Monoclinic Mg2Zn3STe4 from first principles

This crystal was modelled from Mg2Cd3STe4 (Cm; itself made from CdTe by substitution) by replacing Cd by Zn.

PBE: plane-wave DFT (VASP), gave the structure
HSE06@PBE: hybrid DFT (GPAW), at the PBE geometry
PET-MAD-S 1.6: machine-learned potential, relaxed for itself

Computing times, on virtual CPUs of a shared server
Method | k-points | One run
PBE (VASP) | 6×6×6 | not given
HSE06@PBE (GPAW) | 3×3×3 | 8.8 min on 4 CPUs
PET-MAD-S 1.6 | n/a | under 1 s on 1 CPU
One run is the wall time to compute the 10-atom cell from scratch, at fixed geometry with those k-points, plus any analysis of its bands, orbitals and charges, which differs between methods.

Spin-orbit coupling is left out of the properties listed below, though the crystal holds Te. The formation energy's elemental references include the S8 molecule.

Band gap (eV): PBE gives 1.49, HSE06@PBE gives 2.31
Formation energy (eV/atom): PBE gives −0.689, PET-MAD-S 1.6 gives −0.863
Volume per atom (Å³): PBE gives 29.11, PET-MAD-S 1.6 gives 28.29
Bulk modulus (GPa): PET-MAD-S 1.6 gives 45
Harmonic-mean electron mass (m_e): PBE gives 0.131

In PBE the gap is direct; the valence edge is mainly Te p; the conduction edge is mainly Zn s and Te s.

At 0 K, PET-MAD-S 1.6 finds no imaginary vibration in a supercell of 80 atoms.

data_Mg2Zn3STe4
_symmetry_space_group_name_H-M 'Cm'
_symmetry_Int_Tables_number 8
_cell_length_a 14.366
_cell_length_b 4.36
_cell_length_c 10.638
_cell_angle_alpha 90
_cell_angle_beta 119.1
_cell_angle_gamma 90
loop_
_atom_site_label
_atom_site_fract_x
_atom_site_fract_y
_atom_site_fract_z
Mg1 0.9979 0 0.0007
Mg2 0.3788 0 0.5607
S1 0.7944 0 0.4393
Zn1 0.6176 0 0.4097
Zn2 0.1976 0 0.8032
Zn3 0.8043 0 0.2211
Te1 0.3914 0 0.8321
Te2 0.0074 0 0.2692
Te3 0.5996 0 0.6498
Te4 0.2109 0 0.0641